Relaxed structures: SrWO4

In SrWO4, a fraction x of the W atoms was replaced by Mo. Every composition used one cell of 12 atoms with 2 of these sites, and the atoms and the lattice relaxed.

Sr2MoWO8 (I-4), relaxed in r2SCAN (VASP):
{"group": "I-4", "cell": {"a": 5.433, "c": 11.963}, "sites": [["Mo", "2d", 0, 0.5, 0.75], ["O", "8g", 0.1404, 0.7339, 0.8321], ["O", "8g", 0.1405, 0.2374, 0.4174], ["Sr", "2a", 0, 0, 0], ["Sr", "2c", 0, 0.5, 0.25], ["W", "2b", 0, 0, 0.5]]}
